Computed properties of SnGePb3 (Cm)

This crystal was built from SnGeSi3 (Cm; itself made from Si by substitution) by replacing Si by Pb.

Method
We optimised the atoms and lattice with plane-wave PBEsol in GPAW, keeping the symmetry. For comparison we relaxed it with the machine-learned potential PET-OMat-S.

Computing times, on virtual CPUs of a shared server
Method | k-points | One run
PBEsol (GPAW) | 7×7×7 | 16 min on 8 CPUs
PET-OMat-S | n/a | under 1 s on 1 CPU
One run is the wall time to compute the 10-atom cell from scratch, at fixed geometry with those k-points, plus any analysis of its bands, orbitals and charges, which differs between methods.

The density of states is a broadened average over interpolated bands, and can be 20% or more from the value at the Fermi level itself.

Properties
Method | Formation energy (eV/atom) | Volume per atom (Å³) | Bulk modulus (GPa) | Density of states at E_F (states/eV per atom)
PBEsol | 0.229 | 35.60 | n/a | 0.21
PET-OMat-S | 0.221 | 37.86 | 30 | n/a

It has no band gap in PBEsol.

Stability
At 0 K, PET-OMat-S finds no imaginary vibration in a supercell of 40 atoms. In PBEsol it is unstable against its elements.

Structure
The crystal is monoclinic (Cm). Its primitive cell in extended XYZ format, in Å:
10
Lattice="0 -4.6464 0 7.6662 2.3232 0.0229 2.1201 -2.3232 9.9993" pbc="T T T"
Pb 7.738 -2.323 5.708
Pb 0.784 -2.323 1.48
Pb 4.106 -4.646 8.753
Pb 4.204 0 3.638
Pb 7.049 -4.646 9.274
Pb 5.547 0 0.998
Ge 8.563 0 6.991
Ge 3.335 -2.323 7.442
Sn 1.375 -4.646 3.08
Sn 4.844 -2.323 5.243